Relaxed structures: Cs2AgAuF6

In Cs2AgAuF6, a fraction x of the F atoms was replaced by Cl. Every composition used one cell of 10 atoms with 6 of these sites, and the atoms and the lattice relaxed.

Cs2AgAuF6 (I4/mmm), relaxed in PBEsol (GPAW) (doubtful: two programs disagree under PBEsol):
{"group": "I4/mmm", "cell": {"a": 6.231, "c": 9.649}, "sites": [["Ag", "2a", 0, 0, 0], ["Au", "2b", 0, 0, 0.5], ["Cs", "4d", 0, 0.5, 0.25], ["F", "4e", 0, 0, 0.216], ["F", "8h", 0.2309, 0.2309, 0.5]]}

Cs2AgAuF6 (I4/mmm), relaxed in r2SCAN (VASP) (doubtful: two programs disagree under PBEsol):
{"group": "I4/mmm", "cell": {"a": 6.24, "c": 9.723}, "sites": [["Ag", "2a", 0, 0, 0], ["Au", "2b", 0, 0, 0.5], ["Cs", "4d", 0, 0.5, 0.25], ["F", "4e", 0, 0, 0.218], ["F", "8h", 0.227, 0.227, 0.5]]}

Cs2AgAuCl2F4 (Fmmm), unstable to distortion according to a learned potential, relaxed in PBEsol (GPAW) (doubtful: two programs disagree under PBEsol):
{"group": "Fmmm", "cell": {"a": 9.23, "b": 9.694, "c": 10.134}, "sites": [["Ag", "4a", 0, 0, 0], ["Au", "4b", 0, 0, 0.5], ["Cl", "8h", 0, 0.2436, 0.5], ["Cs", "8f", 0.25, 0.25, 0.25], ["F", "8g", 0.2187, 0, 0.5], ["F", "8i", 0, 0, 0.2039]]}

Cs2AgAuCl2F4 (Fmmm), unstable to distortion according to a learned potential, relaxed in r2SCAN (VASP) (doubtful: two programs disagree under PBEsol):
{"group": "Fmmm", "cell": {"a": 9.165, "b": 9.741, "c": 10.298}, "sites": [["Ag", "4a", 0, 0, 0], ["Au", "4b", 0, 0, 0.5], ["Cl", "8h", 0, 0.2399, 0.5], ["Cs", "8f", 0.25, 0.25, 0.25], ["F", "8g", 0.2178, 0, 0.5], ["F", "8i", 0, 0, 0.2047]]}

Cs2AgAuCl4F2 (Fmmm), unstable to distortion according to a learned potential, relaxed in PBEsol (GPAW) (doubtful: two programs disagree under PBEsol):
{"group": "Fmmm", "cell": {"a": 9.409, "b": 10.087, "c": 10.959}, "sites": [["Ag", "4a", 0, 0, 0], ["Au", "4b", 0, 0, 0.5], ["Cl", "8h", 0, 0.2336, 0.5], ["Cl", "8i", 0, 0, 0.2152], ["Cs", "8f", 0.25, 0.25, 0.25], ["F", "8g", 0.213, 0, 0.5]]}

Cs2AgAuCl4F2 (Fmmm), unstable to distortion according to a learned potential, relaxed in r2SCAN (VASP) (doubtful: two programs disagree under PBEsol):
{"group": "Fmmm", "cell": {"a": 9.347, "b": 10.302, "c": 11.199}, "sites": [["Ag", "4a", 0, 0, 0], ["Au", "4b", 0, 0, 0.5], ["Cl", "8h", 0, 0.2263, 0.5], ["Cl", "8i", 0, 0, 0.2132], ["Cs", "8f", 0.25, 0.25, 0.25], ["F", "8g", 0.2119, 0, 0.5]]}
